Relaxed structures: TiSnSSe3

A uniaxial stress strained a sheet of TiSnSSe3 along a shortest lattice vector. Positive strain is tensile. The atoms and the rest of the lattice relaxed, so that the only stress is the imposed one.

A sheet of TiSnSSe3, relaxed in r2SCAN (VASP):
6
Lattice="3.6479 0 0 0 6.4734 0 0 0 16.088" pbc="T T F"
Se 1.824 5.431 6.487
S 0 2.099 6.642
Ti 0 0.052 7.92
Sn 1.824 3.205 8.111
Se 1.824 0.941 9.555
Se 0 4.455 9.59

A sheet of TiSnSSe3, relaxed in PBEsol (VASP):
6
Lattice="3.5598 0 0 0 6.455 0 0 0 16.088" pbc="T T F"
Se 1.78 5.374 6.459
S 0 2.073 6.65
Ti 0 0.041 7.858
Sn 1.78 3.186 8.161
Se 1.78 0.903 9.56
Se 0 4.56 9.618

A sheet of TiSnSSe3, relaxed in LDA (CP2K):
6
Lattice="3.5398 0 0 0 6.3762 0 0 0 16.088" pbc="T T F"
Se 1.77 5.31 6.461
S 0 2.049 6.663
Ti 0 0.035 7.854
Sn 1.77 3.155 8.167
Se 1.77 0.895 9.546
Se 0 4.498 9.615

A sheet of TiSnSSe3, +1% uniaxial strain along a shortest lattice vector, relaxed in r2SCAN (VASP):
6
Lattice="3.6843 0 0 0 6.4542 0 0 0 16.088" pbc="T T F"
Se 1.842 5.415 6.492
S 0 2.098 6.648
Ti 0 0.054 7.913
Sn 1.842 3.198 8.118
Se 1.842 0.932 9.546
Se 0 4.439 9.588

A sheet of TiSnSSe3, +1% uniaxial strain along a shortest lattice vector, relaxed in PBEsol (VASP):
6
Lattice="3.5957 0 0 0 6.4384 0 0 0 16.088" pbc="T T F"
Se 1.798 5.361 6.462
S 0 2.071 6.658
Ti 0 0.039 7.852
Sn 1.798 3.182 8.166
Se 1.798 0.895 9.551
Se 0 4.549 9.617

A sheet of TiSnSSe3, +1% uniaxial strain along a shortest lattice vector, relaxed in LDA (CP2K):
6
Lattice="3.5751 0 0 0 6.361 0 0 0 16.088" pbc="T T F"
Se 1.788 5.296 6.464
S 0 2.046 6.671
Ti 0 0.033 7.847
Sn 1.788 3.151 8.173
Se 1.788 0.886 9.538
Se 0 4.49 9.613

A sheet of TiSnSSe3, +2% uniaxial strain along a shortest lattice vector, relaxed in r2SCAN (VASP):
6
Lattice="3.7208 0 0 0 6.435 0 0 0 16.088" pbc="T T F"
Se 1.86 5.397 6.495
S 0 2.097 6.655
Ti 0 0.056 7.905
Sn 1.86 3.191 8.127
Se 1.86 0.922 9.538
Se 0 4.425 9.586

A sheet of TiSnSSe3, +2% uniaxial strain along a shortest lattice vector, relaxed in PBEsol (VASP):
6
Lattice="3.6313 0 0 0 6.4217 0 0 0 16.088" pbc="T T F"
Se 1.816 5.346 6.464
S 0 2.069 6.667
Ti 0 0.037 7.842
Sn 1.816 3.177 8.174
Se 1.816 0.885 9.542
Se 0 4.54 9.617

A sheet of TiSnSSe3, +2% uniaxial strain along a shortest lattice vector, relaxed in LDA (CP2K):
6
Lattice="3.6105 0 0 0 6.3434 0 0 0 16.088" pbc="T T F"
Se 1.805 5.281 6.468
S 0 2.042 6.677
Ti 0 0.032 7.841
Sn 1.805 3.147 8.178
Se 1.805 0.879 9.53
Se 0 4.479 9.613

A sheet of TiSnSSe3, +3% uniaxial strain along a shortest lattice vector, relaxed in r2SCAN (VASP):
6
Lattice="3.7573 0 0 0 6.4106 0 0 0 16.088" pbc="T T F"
Se 1.879 5.375 6.497
S 0 2.093 6.663
Ti 0 0.057 7.893
Sn 1.879 3.184 8.137
Se 1.879 0.91 9.527
Se 0 4.407 9.588

A sheet of TiSnSSe3, +3% uniaxial strain along a shortest lattice vector, relaxed in PBEsol (VASP):
6
Lattice="3.6669 0 0 0 6.3995 0 0 0 16.088" pbc="T T F"
Se 1.833 5.326 6.465
S 0 2.066 6.675
Ti 0 0.035 7.835
Sn 1.833 3.172 8.18
Se 1.833 0.876 9.533
Se 0 4.525 9.618

A sheet of TiSnSSe3, +3% uniaxial strain along a shortest lattice vector, relaxed in LDA (CP2K):
6
Lattice="3.6459 0 0 0 6.3207 0 0 0 16.088" pbc="T T F"
Se 1.823 5.261 6.471
S 0 2.039 6.682
Ti 0 0.033 7.831
Sn 1.823 3.14 8.187
Se 1.823 0.869 9.522
Se 0 4.46 9.613

A sheet of TiSnSSe3, +3% uniaxial strain along a shortest lattice vector, other dimensions held, relaxed in r2SCAN (VASP):
6
Lattice="3.7573 0 0 0 6.4733 0 0 0 16.088" pbc="T T F"
Se 1.879 5.427 6.507
S 0 2.113 6.67
Ti 0 0.06 7.89
Sn 1.879 3.209 8.139
Se 1.879 0.922 9.522
Se 0 4.452 9.577

A sheet of TiSnSSe3, +3% uniaxial strain along a shortest lattice vector, other dimensions held, relaxed in PBEsol (VASP):
6
Lattice="3.6669 0 0 0 6.4548 0 0 0 16.088" pbc="T T F"
Se 1.833 5.371 6.474
S 0 2.082 6.682
Ti 0 0.038 7.832
Sn 1.833 3.194 8.183
Se 1.833 0.884 9.529
Se 0 4.567 9.607

A sheet of TiSnSSe3, +3% uniaxial strain along a shortest lattice vector, other dimensions held, relaxed in LDA (CP2K):
6
Lattice="3.6459 0 0 0 6.3771 0 0 0 16.088" pbc="T T F"
Se 1.823 5.306 6.478
S 0 2.055 6.691
Ti 0 0.035 7.827
Sn 1.823 3.163 8.19
Se 1.823 0.878 9.517
Se 0 4.506 9.603
